Mg2YPd3 (P4/mmm)

The starting structure is a calculated one from the Alexandria database (agm003436592).

The geometry is from r2SCAN (our DFT code, 500 eV cutoff) under symmetry constraints. Values from the hybrid HSE06 (our DFT code) follow a separate relaxation.

Computing times, on virtual CPUs of a shared AMD EPYC server
Method | k-points | One run
r2SCAN (our DFT code) | 10×10×4 | 38 s on 1 CPU
r2SCAN+SOC (our DFT code) | 10×10×4 | 76 s on 1 CPU
OFR2 (VASP) | 10×10×4 | not given
HSE12s (our DFT code) | 8×8×3 | 58 s on 2 CPUs
HSE06 (our DFT code) | 8×8×3 | 51 s on 2 CPUs
One run is the wall time to compute the 6-atom cell from scratch, at fixed geometry with those k-points, plus any analysis of its bands, orbitals and charges, which differs between methods.

The plasma energy is the unscreened one, from the bands' slopes on the Fermi surface, which was sampled on a fine grid of its own, and not on the k-mesh. It is not the plasmon's energy, which is shifted by transitions between bands. Among metals that have been measured, Drude fits to optical data mostly come within 10% of such values for simple and noble metals. They are up to about 40% lower for transition metals and their compounds, and lower still for strongly correlated ones. The mean over directions is a root mean square. The resistivity is only the part that phonons cause in a perfect, ordered crystal, by the Boltzmann equation with harmonic phonons and no thermal expansion. In tests, half of 74 compounds measured 1.1 to 2 times r2SCAN's value, or 1.2 to 2.1 times PBEsol's, in part from their defects. A quarter measured more, carbides often several times as much, and a few about a third less than was computed. The mean over directions is the inverse of the mean conductivity, and is near a polycrystal's value. HSE06 tends to make a metal's bands too wide and its moments too large, so a GGA is often nearer to measurement.

The crystal is tetragonal (P4/mmm). Its primitive cell in JSON:
{"lattice_angstrom": [[3.3272, 0.0, 0.0], [0.0, 3.3272, 0.0], [0.0, 0.0, 9.6044]], "species": ["Mg", "Mg", "Y", "Pd", "Pd", "Pd"], "fractional": [[0.0, 0.0, 0.3454], [0.0, 0.0, 0.6546], [0.0, 0.0, 0.0], [0.5, 0.5, 0.5], [0.5, 0.5, 0.1879], [0.5, 0.5, 0.8121]]}

At 0 K, r2SCAN finds no imaginary vibration in a supercell of 192 atoms.

Property | r2SCAN | HSE06
Formation energy (eV/atom) | −0.751 | −0.893
Volume per atom (Å³) | 17.72 | 17.86
Resistivity from phonons at 300 K (mean over directions), in μΩ cm | 9.5 | n/a
Drude plasma energy (mean over directions), in eV | 6.19 | n/a

It has no band gap in r2SCAN. It has none in HSE12s or HSE06 either.